Relaxed structures: PdAuAg6

One point defect at a time was put into PdAuAg6: Au-on-Ag antisite (site 1 of 2); Ag vacancy (site 2 of 2); Ag interstitial. The perfect cell has 24 atoms. Its lattice was held, and the atoms relaxed.

PdAuAg6 (P-6m2), relaxed in r2SCAN:
{"group": "P-6m2", "cell": {"a": 5.747, "c": 4.752}, "sites": [["Ag", "3j", 0.5003, 0.0006, 0], ["Ag", "3k", 0.3303, 0.1652, 0.5], ["Au", "1d", "1/3", "2/3", 0.5], ["Pd", "1a", 0, 0, 0]]}

PdAuAg6 (P-6m2), relaxed in PBEsol:
{"group": "P-6m2", "cell": {"a": 5.68, "c": 4.699}, "sites": [["Ag", "3j", 0.5002, 0.0004, 0], ["Ag", "3k", 0.3306, 0.1653, 0.5], ["Au", "1d", "1/3", "2/3", 0.5], ["Pd", "1a", 0, 0, 0]]}

A neutral Au-on-Ag antisite (site 1 of 2) in PdAuAg6 (P-6m2), 24-atom cell, relaxed in r2SCAN:
24
Lattice="-2.8737 -4.9774 4.7521 5.7474 0 4.7521 -2.8737 4.9774 4.7521" pbc="T T T"
Ag 0 -1.644 2.372
Ag -1.427 0.824 2.376
Ag 1.423 0.822 2.38
Pd -2.87 -4.971 4.753
Au -1.431 -2.492 4.752
Ag -2.875 0.006 4.754
Pd -0.004 -0.006 4.751
Ag 2.873 0.002 4.753
Ag -1.439 2.488 4.752
Ag 1.437 2.484 4.755
Au -2.877 -1.656 7.134
Au 2.87 -1.658 7.123
Ag -0.002 -1.646 7.133
Ag -1.42 0.825 7.128
Ag 1.424 0.82 7.128
Au -0.001 3.319 7.128
Ag 1.431 -2.491 9.503
Ag -2.87 0 9.502
Pd 0.003 -0.002 9.504
Ag -1.435 2.486 9.507
Ag 1.441 2.491 9.502
Ag 0.002 -1.643 11.88
Ag -1.424 0.817 11.88
Ag 1.424 0.824 11.876

A neutral Au-on-Ag antisite (site 1 of 2) in PdAuAg6 (P-6m2), 24-atom cell, relaxed in PBEsol:
24
Lattice="-2.8402 -4.9194 4.6985 5.6804 0 4.6985 -2.8402 4.9194 4.6985" pbc="T T T"
Ag 0 -1.626 2.345
Ag -1.411 0.815 2.349
Ag 1.408 0.813 2.354
Pd -2.837 -4.914 4.699
Au -1.417 -2.462 4.699
Pd -0.003 -0.005 4.698
Ag 2.84 0.002 4.699
Ag -1.422 2.459 4.698
Ag 1.42 2.456 4.701
Au 2.838 -1.639 7.043
Ag -1.405 0.815 7.048
Ag 1.408 0.811 7.047
Au 0 3.28 7.048
Au -2.842 -1.638 7.053
Ag -0.001 -1.628 7.052
Ag 1.415 -2.461 9.396
Ag -2.837 0 9.396
Pd 0.002 -0.001 9.397
Ag 2.839 0.005 9.398
Ag -1.419 2.457 9.399
Ag 1.424 2.462 9.394
Ag 0.001 -1.625 11.747
Ag -1.408 0.809 11.746
Ag 1.409 0.815 11.742

A neutral Ag vacancy (site 2 of 2) in PdAuAg6 (P-6m2), 24-atom cell, relaxed in r2SCAN:
23
Lattice="-2.8737 -4.9774 4.7521 5.7474 0 4.7521 -2.8737 4.9774 4.7521" pbc="T T T"
Ag -0.006 -1.648 2.387
Ag -1.425 0.843 2.364
Ag 1.451 0.824 2.38
Ag 2.908 -0.001 4.709
Ag -1.436 2.485 4.748
Ag -1.428 -2.498 4.757
Ag -2.87 0.001 4.756
Pd 0.011 -0.006 4.752
Pd -2.848 4.971 4.772
Ag 0.012 -1.669 7.124
Au 2.861 -1.66 7.126
Au -2.896 -1.647 7.128
Ag -1.442 0.813 7.141
Ag 1.424 0.829 7.117
Au -0.005 3.33 7.13
Ag -1.424 -2.492 9.5
Ag 1.443 -2.517 9.464
Ag -2.846 0.009 9.544
Pd 0.018 -0.019 9.484
Ag -1.419 2.46 9.547
Ag 1.441 2.486 9.504
Ag -0.056 -1.574 11.875
Ag 1.335 0.836 11.886

A neutral Ag vacancy (site 2 of 2) in PdAuAg6 (P-6m2), 24-atom cell, relaxed in PBEsol:
23
Lattice="-2.8402 -4.9194 4.6985 5.6804 0 4.6985 -2.8402 4.9194 4.6985" pbc="T T T"
Ag -1.411 0.83 2.337
Ag -0.005 -1.629 2.358
Ag -1.413 -2.467 4.701
Ag -2.837 0 4.701
Pd 0.011 -0.006 4.699
Ag 2.87 -0.002 4.66
Ag -1.419 2.457 4.696
Pd -2.818 4.915 4.712
Au -2.858 -1.63 7.048
Ag 0.011 -1.649 7.045
Au 2.826 -1.645 7.046
Ag 1.408 0.819 7.039
Ag -1.407 -4.104 7.05
Ag -1.425 0.807 7.06
Au -0.003 3.294 7.05
Ag -1.41 -2.462 9.395
Ag 1.425 -2.485 9.361
Ag -2.816 0.008 9.433
Pd 0.015 -0.017 9.383
Ag -1.404 2.435 9.436
Ag 1.424 2.457 9.397
Ag -0.048 -1.565 11.742
Ag 1.331 0.824 11.751

A neutral Ag interstitial in PdAuAg6 (P-6m2), 24-atom cell, relaxed in r2SCAN:
25
Lattice="-2.8737 -4.9774 4.7521 5.7474 0 4.7521 -2.8737 4.9774 4.7521" pbc="T T T"
Pd -0.01 0.046 0.113
Ag 0.093 -1.397 2.487
Ag -2.65 0.14 4.505
Ag -1.026 2.699 4.532
Ag 2.903 -0.178 4.717
Ag -1.502 -2.318 4.761
Pd 0.079 -0.01 4.802
Ag 1.645 2.153 5.284
Ag 0.315 -1.911 6.699
Au -3.211 -1.492 6.7
Ag -1.548 1.179 6.697
Ag 4.201 0.944 6.946
Au 2.991 -1.631 7.083
Au 0.025 3.381 7.164
Ag -1.639 -3.75 7.416
Ag 2.779 3.275 7.447
Ag 1.104 0.651 7.46
Ag -4.149 0.946 7.502
Ag -1.34 -0.787 8.41
Ag 1.362 -2.529 9.24
Ag -1.129 2.132 9.328
Ag 1.693 2.446 9.758
Ag -3.112 0.322 10.014
Pd 0.504 -0.067 10.058
Ag -1.251 0.734 11.953

A neutral Ag interstitial in PdAuAg6 (P-6m2), 24-atom cell, relaxed in PBEsol:
25
Lattice="-2.8402 -4.9194 4.6985 5.6804 0 4.6985 -2.8402 4.9194 4.6985" pbc="T T T"
Pd -0.004 0.052 0.11
Ag 0.085 -1.397 2.444
Ag -2.622 0.136 4.474
Ag -1.032 2.68 4.487
Ag -1.489 -2.298 4.697
Ag 2.874 -0.162 4.682
Pd 0.08 -0.028 4.739
Ag 1.598 2.134 5.216
Ag 0.295 -1.895 6.633
Au -3.164 -1.491 6.626
Ag -1.501 1.166 6.625
Ag 4.158 0.924 6.888
Au 2.949 -1.62 7.007
Au 0.026 3.358 7.094
Ag -1.612 -3.731 7.328
Ag 2.75 3.235 7.344
Ag 1.114 0.636 7.365
Ag -4.079 0.93 7.405
Ag -1.327 -0.773 8.314
Ag 1.33 -2.496 9.148
Ag -1.128 2.132 9.227
Ag 1.662 2.426 9.629
Pd 0.489 -0.052 9.94
Ag -3.063 0.323 9.898
Ag -1.23 0.731 11.828
